Relaxed structures: Sr2RuGa

In Sr2RuGa, every Ru atom was replaced by Rh, Os or Ir. Each began in the structure of Sr2RuGa, and the atoms and the lattice relaxed within its symmetry.

Sr2RuGa (R3m), relaxed in GAM (VASP):
{"group": "R3m", "cell": {"a": 4.387, "c": 23.702}, "sites": [["Ga", "3a", 0, 0, 0.7518], ["Ru", "3a", 0, 0, 0.4182], ["Sr", "3a", 0, 0, 0.1749], ["Sr", "3a", 0, 0, 0.9953]]}

Sr2RuGa (R3m), relaxed in r2SCAN+SOC (our DFT code):
{"group": "R3m", "cell": {"a": 4.284, "c": 24.918}, "sites": [["Ga", "3a", 0, 0, 0.7518], ["Ru", "3a", 0, 0, 0.4183], ["Sr", "3a", 0, 0, 0.0008], ["Sr", "3a", 0, 0, 0.1693]]}

Sr2RuGa (R3m), relaxed in HSE06 (our DFT code):
{"group": "R3m", "cell": {"a": 4.272, "c": 25.028}, "sites": [["Ga", "3a", 0, 0, 0.2483], ["Ru", "3a", 0, 0, 0.5817], ["Sr", "3a", 0, 0, 0.8302], ["Sr", "3a", 0, 0, 0.9997]]}

Sr2RuGa (R3m), relaxed in vdW-DF-cx (SIESTA):
{"group": "R3m", "cell": {"a": 4.288, "c": 23.496}, "sites": [["Ga", "3a", 0, 0, 0.7519], ["Ru", "3a", 0, 0, 0.418], ["Sr", "3a", 0, 0, 0.1725], ["Sr", "3a", 0, 0, 0.9978]]}

Sr2RhGa (R3m), relaxed in GAM (VASP):
{"group": "R3m", "cell": {"a": 4.38, "c": 24.042}, "sites": [["Ga", "3a", 0, 0, 0.7518], ["Rh", "3a", 0, 0, 0.418], ["Sr", "3a", 0, 0, 0.178], ["Sr", "3a", 0, 0, 0.9924]]}

Sr2RhGa (R3m), relaxed in r2SCAN+SOC (our DFT code):
{"group": "R3m", "cell": {"a": 4.295, "c": 24.761}, "sites": [["Ga", "3a", 0, 0, 0.7518], ["Rh", "3a", 0, 0, 0.4182], ["Sr", "3a", 0, 0, 0.1707], ["Sr", "3a", 0, 0, 0.9995]]}

Sr2RhGa (R3m), relaxed in vdW-DF-cx (SIESTA):
{"group": "R3m", "cell": {"a": 4.304, "c": 23.427}, "sites": [["Ga", "3a", 0, 0, 0.752], ["Rh", "3a", 0, 0, 0.4179], ["Sr", "3a", 0, 0, 0.173], ["Sr", "3a", 0, 0, 0.9974]]}

Sr2OsGa (R3m), relaxed in PBEsol (our DFT code) (doubtful: two programs disagree under PBEsol):
{"group": "R3m", "cell": {"a": 4.276, "c": 24.255}, "sites": [["Ga", "3a", 0, 0, 0.7518], ["Os", "3a", 0, 0, 0.4183], ["Sr", "3a", 0, 0, 0.0013], ["Sr", "3a", 0, 0, 0.1688]]}

Sr2OsGa (R3m), relaxed in GAM (VASP):
{"group": "R3m", "cell": {"a": 4.378, "c": 23.867}, "sites": [["Ga", "3a", 0, 0, 0.2482], ["Os", "3a", 0, 0, 0.5817], ["Sr", "3a", 0, 0, 0.0032], ["Sr", "3a", 0, 0, 0.8267]]}

Sr2OsGa (R3m), relaxed in r2SCAN+SOC (our DFT code):
{"group": "R3m", "cell": {"a": 4.294, "c": 24.992}, "sites": [["Ga", "3a", 0, 0, 0.2482], ["Os", "3a", 0, 0, 0.5817], ["Sr", "3a", 0, 0, 0.8315], ["Sr", "3a", 0, 0, 0.9984]]}

Sr2OsGa (R3m), relaxed in HSE06 (our DFT code):
{"group": "R3m", "cell": {"a": 4.299, "c": 25.076}, "sites": [["Ga", "3a", 0, 0, 0.7517], ["Os", "3a", 0, 0, 0.4183], ["Sr", "3a", 0, 0, 0.0024], ["Sr", "3a", 0, 0, 0.1678]]}

Sr2OsGa (R3m), relaxed in vdW-DF-cx (SIESTA):
{"group": "R3m", "cell": {"a": 4.293, "c": 23.545}, "sites": [["Ga", "3a", 0, 0, 0.2482], ["Os", "3a", 0, 0, 0.5819], ["Sr", "3a", 0, 0, 0.0018], ["Sr", "3a", 0, 0, 0.8279]]}

Sr2IrGa (R3m), relaxed in PBEsol (our DFT code) (doubtful: two programs disagree under PBEsol):
{"group": "R3m", "cell": {"a": 4.3, "c": 23.831}, "sites": [["Ga", "3a", 0, 0, 0.7518], ["Ir", "3a", 0, 0, 0.4182], ["Sr", "3a", 0, 0, 0.0006], ["Sr", "3a", 0, 0, 0.1696]]}

Sr2IrGa (R3m), relaxed in GAM (VASP):
{"group": "R3m", "cell": {"a": 4.396, "c": 23.846}, "sites": [["Ga", "3a", 0, 0, 0.2482], ["Ir", "3a", 0, 0, 0.5819], ["Sr", "3a", 0, 0, 0.0047], ["Sr", "3a", 0, 0, 0.8251]]}

Sr2IrGa (R3m), relaxed in r2SCAN+SOC (our DFT code):
{"group": "R3m", "cell": {"a": 4.313, "c": 24.608}, "sites": [["Ga", "3a", 0, 0, 0.7518], ["Ir", "3a", 0, 0, 0.4183], ["Sr", "3a", 0, 0, 0.0011], ["Sr", "3a", 0, 0, 0.1691]]}

Sr2IrGa (R3m), relaxed in HSE06 (our DFT code):
{"group": "R3m", "cell": {"a": 4.304, "c": 24.715}, "sites": [["Ga", "3a", 0, 0, 0.7518], ["Ir", "3a", 0, 0, 0.4182], ["Sr", "3a", 0, 0, 0.0002], ["Sr", "3a", 0, 0, 0.17]]}

Sr2IrGa (R3m), relaxed in vdW-DF-cx (SIESTA):
{"group": "R3m", "cell": {"a": 4.316, "c": 23.194}, "sites": [["Ga", "3a", 0, 0, 0.7518], ["Ir", "3a", 0, 0, 0.4181], ["Sr", "3a", 0, 0, 0.1725], ["Sr", "3a", 0, 0, 0.9978]]}
